Relaxed structures: CaZnAs

Films of CaZnAs were cut with (001), (010), (100) or (110) faces. Each has the bulk's composition, and bare surfaces. Indices refer to the conventional cell of the ordered crystal (C2/m). The in-plane lattice was held at the bulk's, and all atoms relaxed.

CaZnAs (C2/m), relaxed in r2SCAN:
{"group": "C2/m", "cell": {"a": 10.034, "b": 4.215, "c": 6.534, "beta": 100.32}, "sites": [["As", "4i", 0.1742, 0, 0.7486], ["Ca", "4i", 0.1212, 0, 0.2845], ["Zn", "4i", 0.1113, 0.5, 0.9338]]}

The (001) surface of CaZnAs (C2/m), 12.7 Å film, relaxed in r2SCAN:
12
Lattice="4.215 0 0 -2.1075 5.0169 0 0 0 22.9052" pbc="T T F"
Ca 0 2.107 6.552
As 2.108 4.18 6.567
Zn 2.108 0.001 7.787
Zn 2.108 2.403 8.677
As 0 3.222 9.86
Ca 0 0.294 10.062
Ca 0 3.203 12.843
As 0 0.275 13.045
Zn 2.108 1.094 14.229
Zn 2.108 3.496 15.118
As 0 4.334 16.339
Ca 0 1.391 16.353

The (001) surface of CaZnAs (C2/m), 12.7 Å film, relaxed in PBEsol:
12
Lattice="4.19 0 0 -2.095 4.9798 0 0 0 22.9052" pbc="T T F"
Ca 0 2.087 6.632
As 2.095 4.147 6.628
Zn 0 4.977 7.839
Zn 2.095 2.39 8.715
As 0 3.201 9.888
Ca 0 0.295 10.063
Ca 0 3.176 12.843
As 0 0.271 13.018
Zn 2.095 1.081 14.191
Zn 2.095 3.474 15.066
Ca 0 1.384 16.273
As 0 4.304 16.277

The (010) surface of CaZnAs (C2/m), 12.6 Å film, relaxed in r2SCAN:
36
Lattice="6.5338 0.0058 0 -1.8051 9.87 0 0 0 23.475" pbc="T T F"
As 0.921 3.249 6.388
As 3.808 6.627 6.388
Ca 3.994 3.769 6.513
Ca 0.734 6.107 6.513
Zn 6.204 1.165 6.56
Zn -1.475 8.71 6.56
As 4.59 1.729 8.53
As 0.139 8.147 8.53
Ca 1.725 1.213 8.624
Zn -0.223 3.853 8.57
Zn 4.952 6.023 8.57
Ca 3.003 8.663 8.624
Zn 5.916 1.115 10.667
As 1.06 3.206 10.713
Ca 4.004 3.757 10.659
Ca 0.725 6.119 10.659
As 3.669 6.67 10.713
Zn -1.188 8.761 10.667
Ca 1.627 1.184 12.816
As 4.572 1.735 12.762
Zn -0.285 3.826 12.808
Zn 5.014 6.05 12.808
As 0.157 8.141 12.762
Ca 3.102 8.692 12.816
Zn 5.854 1.088 14.905
As 1.042 3.212 14.945
Ca 3.906 3.728 14.851
Ca 0.823 6.148 14.851
As 3.687 6.664 14.945
Zn -1.126 8.788 14.905
Zn -0.572 3.775 16.915
Zn 5.301 6.1 16.915
Ca 1.637 1.172 16.962
Ca 3.092 8.704 16.962
As 4.71 1.692 17.087
As 0.018 8.184 17.087

The (010) surface of CaZnAs (C2/m), 12.6 Å film, relaxed in PBEsol:
36
Lattice="6.4429 0 0 -1.7887 9.7976 0 0 0 23.475" pbc="T T F"
As 0.905 3.229 6.408
As 3.749 6.569 6.408
Ca 3.948 3.735 6.55
Ca 0.707 6.062 6.55
Zn 6.096 1.149 6.58
Zn -1.442 8.648 6.58
Ca 1.678 1.199 8.646
As 4.525 1.71 8.552
Zn -0.218 3.821 8.586
Zn 4.872 5.976 8.586
As 0.129 8.088 8.552
Ca 2.976 8.599 8.646
Zn 5.829 1.102 10.677
As 1.047 3.18 10.718
Ca 3.963 3.73 10.663
Ca 0.692 6.067 10.663
As 3.607 6.617 10.718
Zn -1.175 8.696 10.677
Ca 1.586 1.169 12.812
As 4.502 1.718 12.757
Zn -0.28 3.797 12.798
Zn 4.935 6.001 12.798
As 0.152 8.079 12.757
Ca 3.068 8.629 12.812
Ca 3.871 3.7 14.829
Ca 0.784 6.098 14.829
Zn 5.766 1.078 14.889
As 1.023 3.189 14.923
As 3.631 6.609 14.923
Zn -1.112 8.72 14.889
Ca 1.601 1.163 16.925
Zn -0.548 3.75 16.895
Zn 5.202 6.048 16.895
Ca 3.053 8.634 16.925
As 4.643 1.67 17.067
As 0.011 8.128 17.067

The (100) surface of CaZnAs (C2/m), 9.8 Å film, relaxed in r2SCAN:
12
Lattice="4.215 0 0 0 6.5338 0 0 0 20.6131" pbc="T T F"
Zn 2.108 5.822 6.422
Ca 0 1.52 6.612
As 0 4.599 6.991
As 2.108 1.048 8.625
Ca 2.108 3.977 9.072
Zn 0 6.217 9.175
Zn 0 5.037 11.438
Ca 2.108 0.743 11.541
As 2.108 3.672 11.988
As 0 0.121 13.622
Ca 0 3.2 14.001
Zn 2.108 5.432 14.191

The (100) surface of CaZnAs (C2/m), 9.8 Å film, relaxed in PBEsol:
12
Lattice="4.19 0 0 0 6.4429 0 0 0 20.6131" pbc="T T F"
Zn 2.095 5.769 6.468
Ca 0 1.513 6.645
As 0 4.543 7.012
As 2.095 1.049 8.638
Ca 2.095 3.946 9.088
Zn 0 6.136 9.181
Zn 0 4.961 11.432
Ca 2.095 0.708 11.525
As 2.095 3.605 11.975
As 0 0.112 13.602
Ca 0 3.142 13.968
Zn 2.095 5.328 14.145

The (110) surface of CaZnAs (C2/m), 11.6 Å film, relaxed in r2SCAN:
18
Lattice="6.5338 0.0053 0 -0.9026 5.3662 0 0 0 23.6281" pbc="T T F"
As 4.614 1.755 6.644
Ca 1.663 1.167 6.677
Zn -0.579 3.551 7.538
Zn 5.738 0.281 8.235
As 1.011 2.22 9.219
Ca 3.891 2.569 9.528
Ca 0.666 4.867 10.272
As 3.694 5.291 10.542
Zn -0.292 1.865 11.386
Zn 5.017 3.894 12.243
As 1.031 0.467 13.086
Ca 4.058 0.892 13.356
Ca 0.833 3.19 14.1
As 3.713 3.539 14.41
Zn 6.423 0.117 15.393
Zn 5.304 2.208 16.09
As 0.111 4.004 16.984
Ca 3.061 4.592 16.952

The (110) surface of CaZnAs (C2/m), 11.6 Å film, relaxed in PBEsol:
18
Lattice="6.4429 0 0 -0.8943 5.328 0 0 0 23.6281" pbc="T T F"
Ca 1.621 1.155 6.703
As 4.557 1.734 6.658
Zn -0.558 3.533 7.567
Zn 5.66 0.28 8.271
As 0.992 2.204 9.233
Ca 3.855 2.549 9.539
Ca 0.639 4.828 10.278
As 3.628 5.25 10.552
Zn -0.284 1.849 11.392
Zn 4.939 3.864 12.237
As 1.026 0.463 13.076
Ca 4.015 0.885 13.35
Ca 0.799 3.164 14.09
As 3.663 3.509 14.396
Zn 6.332 0.105 15.357
Zn 5.212 2.18 16.061
Ca 3.033 4.558 16.926
As 0.097 3.979 16.971
